Trigonal LiMgP from first principles

This crystal was derived from LiBeP (R-3m) by replacing Be by Mg.

Method
We optimised the atoms and lattice with plane-wave r2SCAN in VASP, keeping the symmetry. For comparison we relaxed it with PBEsol (Quantum ESPRESSO).

Computing times, on virtual CPUs of a shared AMD EPYC server
Method | k-points | One run
r2SCAN (VASP) | 8×8×8 | not given
PBEsol (Quantum ESPRESSO) | 8×8×8 | 3.4 min on 1 CPU
TASK (GPAW) | 8×8×8 | not given
One run is the wall time to compute the 6-atom cell from scratch, at fixed geometry with those k-points, plus any analysis of its bands, orbitals and charges, which differs between methods.

The formation energy's elemental references include orthorhombic P. For the thermal conductivity, force constants were fitted to randomly displaced supercells, with k-meshes of their own, for the phonons' Boltzmann equation with three-phonon, four-phonon and isotope scattering. The crystal is perfect, ordered and at its 0 K volume, and conduction and scattering by electrons are left out. With r2SCAN or PBEsol, half of about 90 measured crystals came within a fifth and nine in ten within a factor of 2, not counting the softest and most anharmonic, for which no value is given. Where no program gave Born charges under r2SCAN, PBEsol's were used, which in eleven tests changed a value by up to 4%. A learned potential lacks long-range dipole forces, and is typically 10 to 25% from DFT.

Structure
Trigonal, R-3m (No. 166, hexagonal axes), with a = 4.249 Å, c = 20.796 Å
Li 6c (0, 0, 0.1287)
Mg 6c (0, 0, 0.3785)
P 6c (0, 0, 0.2519)

Properties
Method | Band gap (eV) | Formation energy (eV/atom) | Volume per atom (Å³) | Mean lattice thermal conductivity at 300 K (W/(m K))
r2SCAN | 1.89 | −0.900 | 18.07 | 7.45
PBEsol | 1.41 | −0.754 | 17.93 | 6.28

In r2SCAN the gap is indirect; the valence edge is mainly P p; the conduction edge is mainly P s and Mg p. TASK in the program GPAW disagrees on the band gap, giving 2.54 eV.

Experiment
A sample of this composition has been made, with a cell that fits F-43m (Beleanu et al., 2011).

Stability
At 0 K, PBEsol finds no imaginary vibration at the zone centre.